Relaxed structures: VMnO3

In VMnO3, a fraction x of the Mn atoms was replaced by Ga. Every composition used one cell of 10 atoms with 2 of these sites, and the atoms and the lattice relaxed.

VMnO3 (R32), spin-polarized, unstable to distortion according to a learned potential, relaxed in PBEsol (VASP):
{"group": "R32", "cell": {"a": 5.059, "c": 13.557}, "sites": [["Mn", "6c", 0, 0, 0.3953], ["O", "9d", 0, 0.7097, 0], ["O", "9e", 0, 0.3187, 0.5], ["V", "6c", 0, 0, 0.1027]]}
